Relaxed structures: GdLaAg4Sn4

Biaxial strain was applied to GdLaAg4Sn4 in the (110) plane. Positive strain is tensile. The atoms and the rest of the lattice relaxed, so that the only stress is the imposed one.

GdLaAg4Sn4 (P4mm), spin-polarized, relaxed in PBEsol (VASP):
{"group": "P4mm", "cell": {"a": 4.464, "c": 11.758}, "sites": [["Ag", "1a", 0, 0, 0.3575], ["Ag", "1b", 0.5, 0.5, 0.6433], ["Ag", "2c", 0, 0.5, 0.002], ["Gd", "1b", 0.5, 0.5, 0.2327], ["La", "1a", 0, 0, 0.7611], ["Sn", "1a", 0, 0, 0.1367], ["Sn", "1b", 0.5, 0.5, 0.8666], ["Sn", "2c", 0, 0.5, 0.4991]]}

GdLaAg4Sn4 (P4mm), -1% biaxial strain in the (110) plane, spin-polarized, relaxed in PBEsol (VASP):
{"group": "Cmm2", "cell": {"a": 6.248, "b": 6.379, "c": 11.643}, "sites": [["Ag", "2a", 0, 0, 0.3581], ["Ag", "2b", 0, 0.5, 0.6424], ["Ag", "4c", 0.25, 0.25, 0.002], ["Gd", "2b", 0, 0.5, 0.2349], ["La", "2a", 0, 0, 0.7596], ["Sn", "2a", 0, 0, 0.1363], ["Sn", "2b", 0, 0.5, 0.8669], ["Sn", "4c", 0.25, 0.25, 0.4989]]}

GdLaAg4Sn4 (P4mm), +1% biaxial strain in the (110) plane, spin-polarized, relaxed in PBEsol (VASP):
{"group": "Cmm2", "cell": {"a": 6.255, "b": 6.375, "c": 11.879}, "sites": [["Ag", "2a", 0, 0, 0.6432], ["Ag", "2b", 0, 0.5, 0.3561], ["Ag", "4c", 0.25, 0.25, 0.9981], ["Gd", "2b", 0, 0.5, 0.7684], ["La", "2a", 0, 0, 0.238], ["Sn", "2a", 0, 0, 0.863], ["Sn", "2b", 0, 0.5, 0.1337], ["Sn", "4c", 0.25, 0.25, 0.5008]]}

GdLaAg4Sn4 (P4mm), +2% biaxial strain in the (110) plane, spin-polarized, relaxed in PBEsol (VASP):
{"group": "Cmm2", "cell": {"a": 6.206, "b": 6.438, "c": 11.996}, "sites": [["Ag", "2a", 0, 0, 0.6437], ["Ag", "2b", 0, 0.5, 0.3554], ["Ag", "4c", 0.25, 0.25, 0.9981], ["Gd", "2b", 0, 0.5, 0.7698], ["La", "2a", 0, 0, 0.2373], ["Sn", "2a", 0, 0, 0.8628], ["Sn", "2b", 0, 0.5, 0.1337], ["Sn", "4c", 0.25, 0.25, 0.5006]]}

GdLaAg4Sn4 (P4mm), +2% biaxial strain in the (110) plane, other dimensions held, spin-polarized, relaxed in PBEsol (VASP):
{"group": "Cmm2", "cell": {"a": 6.312, "b": 6.438, "c": 11.996}, "sites": [["Ag", "2a", 0, 0, 0.6431], ["Ag", "2b", 0, 0.5, 0.3557], ["Ag", "4c", 0.25, 0.25, 0.9981], ["Gd", "2b", 0, 0.5, 0.7722], ["La", "2a", 0, 0, 0.2354], ["Sn", "2a", 0, 0, 0.8632], ["Sn", "2b", 0, 0.5, 0.1333], ["Sn", "4c", 0.25, 0.25, 0.5005]]}
